Relaxed structures: Pd3PtSn4

In Pd3PtSn4, every Sn atom was replaced by Ge, In or Pb. Each began in the structure of Pd3PtSn4, and the atoms and the lattice relaxed within its symmetry.

Pd3PtSn4 (Pm), relaxed in HSE06:
{"group": "Pm", "cell": {"a": 6.038, "b": 3.988, "c": 6.416, "beta": 90.01}, "sites": [["Pd", "1a", 0.0095, 0, 0.8102], ["Pd", "1b", 0.491, 0.5, 0.3082], ["Pd", "1b", 0.9906, 0.5, 0.1909], ["Pt", "1a", 0.5089, 0, 0.692], ["Sn", "1a", 0.1923, 0, 0.4038], ["Sn", "1a", 0.6912, 0, 0.0951], ["Sn", "1b", 0.3096, 0.5, 0.9041], ["Sn", "1b", 0.8068, 0.5, 0.5958]]}

Pd3PtSn4 (Pm), relaxed in HSE12s+SOC:
{"group": "Pm", "cell": {"a": 6.025, "b": 3.981, "c": 6.414, "beta": 90.02}, "sites": [["Pd", "1a", 0.0095, 0, 0.8092], ["Pd", "1b", 0.4911, 0.5, 0.3074], ["Pd", "1b", 0.9908, 0.5, 0.192], ["Pt", "1a", 0.5088, 0, 0.693], ["Sn", "1a", 0.1932, 0, 0.4042], ["Sn", "1a", 0.6917, 0, 0.0944], ["Sn", "1b", 0.3091, 0.5, 0.9042], ["Sn", "1b", 0.8057, 0.5, 0.5955]]}

Pd3PtGe4 (Pm), relaxed in HSE06:
{"group": "Pm", "cell": {"a": 5.723, "b": 3.639, "c": 6.179, "beta": 90.01}, "sites": [["Ge", "1a", 0.3161, 0, 0.0849], ["Ge", "1a", 0.8111, 0, 0.4149], ["Ge", "1b", 0.1862, 0.5, 0.5841], ["Ge", "1b", 0.6862, 0.5, 0.9163], ["Pd", "1a", 0.4972, 0, 0.6928], ["Pd", "1a", 0.9974, 0, 0.8087], ["Pd", "1b", 0.0034, 0.5, 0.1885], ["Pt", "1b", 0.5025, 0.5, 0.3098]]}

Pd3PtGe4 (Pm), relaxed in HSE12s+SOC:
{"group": "Pm", "cell": {"a": 5.718, "b": 3.626, "c": 6.175, "beta": 90.01}, "sites": [["Ge", "1a", 0.1865, 0, 0.4167], ["Ge", "1a", 0.686, 0, 0.0826], ["Ge", "1b", 0.3162, 0.5, 0.9154], ["Ge", "1b", 0.8106, 0.5, 0.5847], ["Pd", "1a", 0.0034, 0, 0.8112], ["Pd", "1b", 0.4974, 0.5, 0.3068], ["Pd", "1b", 0.9975, 0.5, 0.1919], ["Pt", "1a", 0.5025, 0, 0.6906]]}

Pd3PtIn4 (Pm), relaxed in PBEsol:
{"group": "Pm", "cell": {"a": 5.499, "b": 4.471, "c": 5.802, "beta": 90.18}, "sites": [["In", "1a", 0.6409, 0, 0.8365], ["In", "1a", 0.8603, 0, 0.3363], ["In", "1b", 0.1442, 0.5, 0.6653], ["In", "1b", 0.3558, 0.5, 0.1638], ["Pd", "1a", 0.1584, 0, 0.9547], ["Pd", "1a", 0.3399, 0, 0.4545], ["Pd", "1b", 0.8393, 0.5, 0.0447], ["Pt", "1b", 0.6613, 0.5, 0.5442]]}

Pd3PtIn4 (Pm), relaxed in HSE06:
{"group": "Pm", "cell": {"a": 5.541, "b": 4.509, "c": 5.821, "beta": 91.29}, "sites": [["In", "1a", 0.6378, 0, 0.8341], ["In", "1a", 0.8556, 0, 0.3367], ["In", "1b", 0.1474, 0.5, 0.6653], ["In", "1b", 0.3602, 0.5, 0.1652], ["Pd", "1a", 0.1571, 0, 0.9532], ["Pd", "1a", 0.3353, 0, 0.4515], ["Pd", "1b", 0.8415, 0.5, 0.0465], ["Pt", "1b", 0.6651, 0.5, 0.5475]]}

Pd3PtIn4 (Pm), relaxed in HSE12s+SOC:
{"group": "Pm", "cell": {"a": 5.527, "b": 4.503, "c": 5.815, "beta": 91.44}, "sites": [["In", "1a", 0.6376, 0, 0.8336], ["In", "1a", 0.855, 0, 0.3367], ["In", "1b", 0.148, 0.5, 0.6653], ["In", "1b", 0.3604, 0.5, 0.1656], ["Pd", "1a", 0.1569, 0, 0.9528], ["Pd", "1a", 0.3353, 0, 0.451], ["Pd", "1b", 0.8413, 0.5, 0.047], ["Pt", "1b", 0.6654, 0.5, 0.548]]}

Pd3PtPb4 (Pm), relaxed in PBEsol (doubtful: two programs disagree under PBEsol):
{"group": "Pm", "cell": {"a": 6.23, "b": 4.097, "c": 6.476, "beta": 90.2}, "sites": [["Pb", "1a", 0.6088, 0, 0.187], ["Pb", "1a", 0.8926, 0, 0.688], ["Pb", "1b", 0.1057, 0.5, 0.3142], ["Pb", "1b", 0.3918, 0.5, 0.8115], ["Pd", "1a", 0.1752, 0, 0.0188], ["Pd", "1b", 0.6766, 0.5, 0.4833], ["Pd", "1b", 0.8248, 0.5, 0.9829], ["Pt", "1a", 0.3245, 0, 0.5143]]}

Pd3PtPb4 (Pm), relaxed in HSE06:
{"group": "Pm", "cell": {"a": 6.444, "b": 4.041, "c": 6.503, "beta": 90.17}, "sites": [["Pb", "1a", 0.6016, 0, 0.1939], ["Pb", "1a", 0.9009, 0, 0.6927], ["Pb", "1b", 0.0995, 0.5, 0.3088], ["Pb", "1b", 0.3977, 0.5, 0.8046], ["Pd", "1a", 0.1826, 0, 0.0137], ["Pd", "1b", 0.6834, 0.5, 0.4896], ["Pd", "1b", 0.8172, 0.5, 0.9876], ["Pt", "1a", 0.3172, 0, 0.5091]]}

Pd3PtPb4 (Pm), relaxed in HSE12s+SOC:
{"group": "Pm", "cell": {"a": 6.486, "b": 3.948, "c": 6.565, "beta": 90.14}, "sites": [["Pb", "1a", 0.5962, 0, 0.1962], ["Pb", "1a", 0.9083, 0, 0.6947], ["Pb", "1b", 0.094, 0.5, 0.3067], ["Pb", "1b", 0.4024, 0.5, 0.8016], ["Pd", "1a", 0.1841, 0, 0.0131], ["Pd", "1b", 0.6853, 0.5, 0.4919], ["Pd", "1b", 0.8146, 0.5, 0.9894], ["Pt", "1a", 0.3152, 0, 0.5063]]}

Pd3PtPb4 (Pm), held on the lattice of Pd3PtSn4, relaxed in r2SCAN:
{"group": "Pm", "cell": {"a": 6.132, "b": 3.939, "c": 6.46, "beta": 90.01}, "sites": [["Pb", "1a", 0.1871, 0, 0.4024], ["Pb", "1a", 0.6872, 0, 0.0969], ["Pb", "1b", 0.3128, 0.5, 0.9045], ["Pb", "1b", 0.8134, 0.5, 0.5961], ["Pd", "1a", 0.0131, 0, 0.8196], ["Pd", "1b", 0.4874, 0.5, 0.3165], ["Pd", "1b", 0.9868, 0.5, 0.1821], ["Pt", "1a", 0.5122, 0, 0.6819]]}

Pd3PtPb4 (Pm), held on the lattice of Pd3PtSn4, relaxed in PBEsol:
{"group": "Pm", "cell": {"a": 6.12, "b": 3.936, "c": 6.321, "beta": 90.03}, "sites": [["Pb", "1a", 0.1827, 0, 0.3976], ["Pb", "1a", 0.6833, 0, 0.1012], ["Pb", "1b", 0.3166, 0.5, 0.9012], ["Pb", "1b", 0.8183, 0.5, 0.6002], ["Pd", "1a", 0.0161, 0, 0.8246], ["Pd", "1b", 0.4847, 0.5, 0.3223], ["Pd", "1b", 0.9833, 0.5, 0.1765], ["Pt", "1a", 0.5151, 0, 0.6764]]}

Pd3PtPb4 (Pm), held on the lattice of Pd3PtSn4, relaxed in HSE06:
{"group": "Pm", "cell": {"a": 6.038, "b": 3.989, "c": 6.416, "beta": 90.01}, "sites": [["Pb", "1a", 0.1854, 0, 0.3973], ["Pb", "1a", 0.6853, 0, 0.1015], ["Pb", "1b", 0.3144, 0.5, 0.8998], ["Pb", "1b", 0.8154, 0.5, 0.601], ["Pd", "1a", 0.0138, 0, 0.82], ["Pd", "1b", 0.4874, 0.5, 0.3187], ["Pd", "1b", 0.9856, 0.5, 0.1805], ["Pt", "1a", 0.5126, 0, 0.6812]]}

Pd3PtPb4 (Pm), held on the lattice of Pd3PtSn4, relaxed in HSE12s+SOC:
{"group": "Pm", "cell": {"a": 6.025, "b": 3.981, "c": 6.415, "beta": 90.02}, "sites": [["Pb", "1a", 0.1869, 0, 0.3983], ["Pb", "1a", 0.6863, 0, 0.1003], ["Pb", "1b", 0.3133, 0.5, 0.9002], ["Pb", "1b", 0.8139, 0.5, 0.6001], ["Pd", "1a", 0.0132, 0, 0.8185], ["Pd", "1b", 0.488, 0.5, 0.3173], ["Pd", "1b", 0.9863, 0.5, 0.1823], ["Pt", "1a", 0.512, 0, 0.683]]}
